Relaxed structures: BaMgIn3

In BaMgIn3, every In atom was replaced by Ga or Tl. Each began in the structure of BaMgIn3, and the atoms and the lattice relaxed within its symmetry.

BaMgIn3 (I-4m2), relaxed in mBEEF (VASP):
{"group": "I-4m2", "cell": {"a": 4.842, "c": 12.572}, "sites": [["Ba", "2a", 0, 0, 0], ["In", "2d", 0, 0.5, 0.75], ["In", "4e", 0, 0, 0.3856], ["Mg", "2c", 0, 0.5, 0.25]]}

BaMgGa3 (I-4m2), relaxed in mBEEF (VASP):
{"group": "I-4m2", "cell": {"a": 4.564, "c": 11.435}, "sites": [["Ba", "2a", 0, 0, 0], ["Ga", "2d", 0, 0.5, 0.75], ["Ga", "4e", 0, 0, 0.3842], ["Mg", "2c", 0, 0.5, 0.25]]}

BaMgTl3 (I-4m2), relaxed in PBEsol (our DFT code):
{"group": "I-4m2", "cell": {"a": 4.852, "c": 12.93}, "sites": [["Ba", "2a", 0, 0, 0], ["Mg", "2c", 0, 0.5, 0.25], ["Tl", "2d", 0, 0.5, 0.75], ["Tl", "4e", 0, 0, 0.3871]]}

BaMgTl3 (I-4m2), relaxed in mBEEF (VASP):
{"group": "I-4m2", "cell": {"a": 4.892, "c": 12.981}, "sites": [["Ba", "2a", 0, 0, 0], ["Mg", "2c", 0, 0.5, 0.25], ["Tl", "2d", 0, 0.5, 0.75], ["Tl", "4e", 0, 0, 0.386]]}

BaMgTl3 (I-4m2), relaxed in HSE06 (our DFT code):
{"group": "I-4m2", "cell": {"a": 4.935, "c": 12.976}, "sites": [["Ba", "2a", 0, 0, 0], ["Mg", "2c", 0, 0.5, 0.25], ["Tl", "2d", 0, 0.5, 0.75], ["Tl", "4e", 0, 0, 0.3863]]}
